Relaxed structures: Zr2TaMoC4

In Zr2TaMoC4, one Ta atom in 4 was replaced by Sc, Ti or Nb. All runs used one cell of 32 atoms, in which the atoms and the lattice relaxed.

Zr2TaMoC4 (P1), relaxed in HSE06:
32
Lattice="5.3118 4.7998 0.0134 4.3602 -1.6005 5.4626 6.2638 -1.5999 -5.4351" pbc="T T T"
C 10.136 1.601 -4.744
Mo 8.72 -0.004 -4.033
C 7.299 -1.601 -3.471
C 7.299 1.599 -3.471
Zr 5.813 0.002 -2.74
Zr 11.125 1.602 -2.726
C 9.651 0 -2.003
C 9.65 3.2 -2.003
Zr 8.179 -1.601 -1.324
Zr 2.867 -0.001 -1.338
Zr 8.179 1.599 -1.324
C 6.705 0 -0.592
C 12.017 1.6 -0.578
C 6.705 3.2 -0.592
Ta 10.572 0.002 -0.001
Ta 5.26 1.603 -0.014
Ta 15.884 1.602 0.013
Ta 10.572 3.202 -0.001
C 9.184 -1.6 0.705
C 3.872 0 0.691
C 9.184 1.6 0.705
Mo 7.768 -0.004 1.415
Mo 13.08 1.595 1.429
Mo 7.768 3.196 1.415
C 6.347 -1.601 1.978
C 6.347 1.599 1.978
Zr 4.861 0.001 2.709
Zr 10.173 1.601 2.723
C 8.699 -0.001 3.446
C 8.699 3.199 3.446
Zr 7.227 1.599 4.125
C 5.753 -0.001 4.857

Sc substituting for Ta in Zr2TaMoC4 (P1), 1 in 4, relaxed in r2SCAN:
32
Lattice="5.3487 4.8327 0.0079 4.3841 -1.6106 5.4975 6.3149 -1.6129 -5.484" pbc="T T T"
C 10.223 1.607 -4.8
Mo 8.763 -0.006 -4.077
C 7.345 -1.609 -3.511
C 7.339 1.617 -3.505
Zr 5.853 0.005 -2.756
Zr 11.208 1.61 -2.754
C 9.696 3.228 -2.111
C 9.719 -0.004 -2.038
Zr 8.261 1.63 -1.357
Zr 8.239 -1.61 -1.346
Zr 2.908 -0.005 -1.334
C 6.791 0.048 -0.607
C 12.135 1.563 -0.606
C 6.755 3.228 -0.598
Ta 10.656 0.011 0.001
Ta 5.326 1.597 0.006
Ta 16.001 1.605 -0.001
Sc 10.667 3.223 0.016
C 9.253 -1.616 0.692
C 3.875 0.039 0.716
C 9.217 1.573 0.714
Mo 7.776 -0.009 1.384
Mo 13.121 1.634 1.384
Mo 7.814 3.216 1.408
C 6.407 -1.62 2.018
C 6.377 1.607 1.99
Zr 4.892 -0.007 2.732
Zr 10.241 1.61 2.734
C 8.763 -0.005 3.464
C 8.755 3.222 3.467
Zr 7.293 1.592 4.133
C 5.792 -0.007 4.898

Sc substituting for Ta in Zr2TaMoC4 (P1), 1 in 4, relaxed in PBEsol:
32
Lattice="5.3088 4.7947 0.0079 4.351 -1.5975 5.4546 6.2674 -1.5998 -5.4414" pbc="T T T"
C 10.132 1.596 -4.757
Mo 8.702 0.006 -4.043
C 7.294 -1.596 -3.484
C 7.289 1.602 -3.476
Zr 5.813 0.004 -2.733
Zr 11.127 1.598 -2.73
C 9.625 3.202 -2.094
C 9.643 -0.002 -2.031
Zr 8.175 -1.597 -1.337
Zr 2.883 -0.005 -1.327
Zr 8.196 1.616 -1.345
C 6.739 0.043 -0.6
C 12.044 1.557 -0.599
C 6.708 3.202 -0.59
Ta 10.572 0.01 -0.001
Ta 5.278 1.588 0.002
Ta 15.879 1.595 -0.001
Sc 10.587 3.199 0.015
C 9.173 -1.602 0.692
C 3.84 0.032 0.713
C 9.144 1.57 0.711
Mo 7.725 -0.01 1.383
Mo 13.036 1.607 1.369
Mo 7.763 3.187 1.396
C 6.36 -1.603 2
C 6.334 1.595 1.975
Zr 4.857 -0.005 2.712
Zr 10.168 1.6 2.715
C 8.693 -0.005 3.426
C 8.687 3.197 3.428
Zr 7.234 1.581 4.1
C 5.751 -0.006 4.862

Sc substituting for Ta in Zr2TaMoC4 (P1), 1 in 4, relaxed in HSE06:
32
Lattice="5.3223 4.8068 0.0085 4.3633 -1.6022 5.4666 6.2823 -1.6035 -5.4509" pbc="T T T"
C 10.161 1.6 -4.766
Mo 8.723 0.001 -4.044
C 7.313 -1.598 -3.488
C 7.307 1.606 -3.481
Zr 5.826 0.005 -2.737
Zr 11.158 1.602 -2.734
C 9.648 3.211 -2.1
C 9.666 -0.002 -2.031
Zr 8.195 -1.6 -1.338
Zr 2.89 -0.005 -1.323
Zr 8.218 1.623 -1.348
C 6.759 0.046 -0.603
C 12.08 1.559 -0.597
C 6.723 3.211 -0.596
Ta 10.593 0.008 0.002
Ta 5.295 1.589 0.006
Ta 15.913 1.597 -0.002
Sc 10.613 3.207 0.016
C 9.199 -1.607 0.695
C 3.85 0.035 0.716
C 9.165 1.569 0.715
Mo 7.743 -0.01 1.385
Mo 13.066 1.625 1.372
Mo 7.782 3.193 1.403
C 6.379 -1.61 2.006
C 6.349 1.599 1.982
Zr 4.87 -0.007 2.716
Zr 10.196 1.603 2.72
C 8.717 -0.005 3.439
C 8.711 3.203 3.445
Zr 7.255 1.582 4.106
C 5.767 -0.008 4.87

Ti substituting for Ta in Zr2TaMoC4 (P1), 1 in 4, relaxed in r2SCAN (doubtful: the cells may differ in a second way, such as a distortion that only some of them made, so their differences needn't come from the stated change):
32
Lattice="5.3389 4.8373 -0.0076 4.3571 -1.6088 5.4621 6.3121 -1.6065 -5.4762" pbc="T T T"
C 10.221 1.612 -4.811
Mo 8.746 -0.117 -4.103
C 7.305 -1.606 -3.495
C 7.347 1.618 -3.519
Zr 11.172 1.624 -2.774
Zr 5.851 0.002 -2.748
C 9.701 0.006 -2.058
C 9.695 3.236 -2.067
Zr 8.22 -1.604 -1.357
Zr 8.242 1.633 -1.368
Zr 2.903 -0.005 -1.344
C 6.758 0.003 -0.603
C 12.078 1.617 -0.613
C 6.742 3.233 -0.608
Ta 10.64 0.029 -0.008
Ta 5.308 1.579 0.013
Ta 15.96 1.623 -0.037
Ti 10.625 3.242 -0.022
C 9.244 -1.599 0.664
C 3.928 -0.007 0.666
C 9.242 1.624 0.659
Mo 7.741 -0.135 1.351
Mo 13.086 1.761 1.355
Mo 7.807 3.364 1.37
C 6.325 -1.612 1.969
C 6.363 1.61 1.952
Zr 4.878 -0.008 2.711
Zr 10.197 1.623 2.679
C 8.722 0 3.41
C 8.718 3.231 3.418
Zr 7.261 1.607 4.091
C 5.779 -0.002 4.865

Ti substituting for Ta in Zr2TaMoC4 (P1), 1 in 4, relaxed in PBEsol:
32
Lattice="5.293 4.7815 0.0089 4.339 -1.5929 5.4379 6.2469 -1.5946 -5.422" pbc="T T T"
C 10.1 1.592 -4.735
Mo 8.677 -0.016 -4.03
C 7.271 -1.591 -3.467
C 7.276 1.591 -3.467
Zr 5.79 0 -2.716
Zr 11.089 1.599 -2.714
C 9.615 0 -2.018
C 9.617 3.189 -2.018
Zr 8.145 -1.592 -1.325
Zr 2.87 -0.007 -1.332
Zr 8.161 1.604 -1.328
C 6.684 -0.002 -0.584
C 11.976 1.595 -0.575
C 6.686 3.189 -0.587
Ta 10.534 0.02 0.001
Ta 5.249 1.573 0
Ta 15.834 1.597 0.004
Ti 10.547 3.195 0.002
C 9.148 -1.593 0.696
C 3.866 -0.014 0.683
C 9.154 1.609 0.69
Mo 7.705 -0.034 1.385
Mo 13.01 1.62 1.384
Mo 7.764 3.201 1.382
C 6.319 -1.593 1.953
C 6.32 1.591 1.963
Zr 4.843 -0.007 2.697
Zr 10.138 1.599 2.699
C 8.661 0 3.415
C 8.663 3.188 3.416
Zr 7.203 1.589 4.094
C 5.734 0 4.844

Nb substituting for Ta in Zr2TaMoC4 (P1), 1 in 4, relaxed in r2SCAN (doubtful: the cells may differ in a second way, such as a distortion that only some of them made, so their differences needn't come from the stated change):
32
Lattice="5.3435 4.8426 -0.0089 4.3614 -1.6126 5.4712 6.3195 -1.609 -5.4859" pbc="T T T"
C 10.231 1.617 -4.82
Mo 8.762 -0.133 -4.113
C 7.314 -1.612 -3.5
C 7.35 1.616 -3.528
Zr 5.858 0.004 -2.76
Zr 11.183 1.621 -2.791
C 9.715 0.003 -2.06
C 9.696 3.236 -2.082
Zr 8.233 -1.611 -1.363
Zr 8.242 1.62 -1.373
Zr 2.896 0 -1.35
C 6.771 0.01 -0.615
C 12.091 1.611 -0.622
C 6.745 3.234 -0.614
Nb 5.284 -1.591 -0.024
Ta 10.657 0.008 -0.013
Ta 5.321 1.608 0
Ta 15.977 1.628 -0.043
C 9.26 -1.606 0.661
C 3.914 0.019 0.674
C 9.234 1.605 0.667
Mo 7.767 -0.144 1.359
Mo 13.129 1.755 1.382
Mo 7.803 3.363 1.382
C 6.335 -1.613 1.992
C 6.371 1.614 1.952
Zr 4.88 -0.001 2.718
Zr 10.203 1.619 2.686
C 8.734 0 3.418
C 8.728 3.233 3.421
Zr 7.265 1.612 4.102
C 5.781 -0.002 4.869

Nb substituting for Ta in Zr2TaMoC4 (P1), 1 in 4, relaxed in PBEsol (doubtful: the cells may differ in a second way, such as a distortion that only some of them made, so their differences needn't come from the stated change):
32
Lattice="5.298 4.8 0.0013 4.3352 -1.599 5.4394 6.2577 -1.5975 -5.4356" pbc="T T T"
C 10.112 1.602 -4.755
Mo 8.691 -0.072 -4.058
C 7.265 -1.599 -3.471
C 7.293 1.6 -3.488
Zr 5.804 0.003 -2.733
Zr 11.094 1.604 -2.743
C 9.629 0.003 -2.032
C 9.617 3.203 -2.049
Zr 8.16 -1.599 -1.341
Zr 2.868 -0.001 -1.337
Zr 8.166 1.604 -1.345
C 6.707 0.008 -0.6
C 11.991 1.596 -0.596
C 6.691 3.203 -0.596
Nb 5.25 -1.581 -0.015
Ta 10.553 0.005 -0.007
Ta 5.262 1.588 -0.005
Ta 15.849 1.611 -0.012
C 9.167 -1.596 0.68
C 3.865 0.014 0.684
C 9.137 1.593 0.69
Mo 7.713 -0.085 1.378
Mo 13.03 1.681 1.388
Mo 7.756 3.271 1.377
C 6.306 -1.6 1.977
C 6.33 1.599 1.951
Zr 4.844 -0.001 2.705
Zr 10.133 1.604 2.693
C 8.666 -0.001 3.406
C 8.663 3.202 3.407
Zr 7.206 1.599 4.09
C 5.737 0 4.843

Nb substituting for Ta in Zr2TaMoC4 (P1), 1 in 4, relaxed in HSE06 (doubtful: the cells may differ in a second way, such as a distortion that only some of them made, so their differences needn't come from the stated change):
32
Lattice="5.3181 4.8189 -0.0082 4.3412 -1.6045 5.4413 6.2871 -1.5993 -5.4529" pbc="T T T"
C 10.168 1.61 -4.784
Mo 8.727 -0.146 -4.088
C 7.279 -1.602 -3.475
C 7.318 1.61 -3.505
Zr 11.133 1.614 -2.772
Zr 5.833 0.006 -2.742
C 9.665 0.005 -2.051
C 9.649 3.223 -2.067
Zr 8.191 -1.602 -1.352
Zr 8.199 1.613 -1.367
Zr 2.879 0 -1.337
C 6.738 0.007 -0.609
C 12.032 1.61 -0.616
C 6.714 3.218 -0.611
Nb 5.247 -1.58 -0.029
Ta 10.596 0.011 -0.01
Ta 5.288 1.601 0
Ta 15.89 1.624 -0.041
C 9.214 -1.595 0.661
C 3.897 0.015 0.671
C 9.183 1.602 0.668
Mo 7.736 -0.158 1.353
Mo 13.074 1.767 1.386
Mo 7.775 3.354 1.381
C 6.343 1.607 1.944
C 6.307 -1.606 1.982
Zr 4.861 -0.001 2.702
Zr 10.16 1.612 2.672
C 8.689 0 3.395
C 8.685 3.218 3.399
Zr 7.228 1.604 4.078
C 5.758 -0.001 4.842
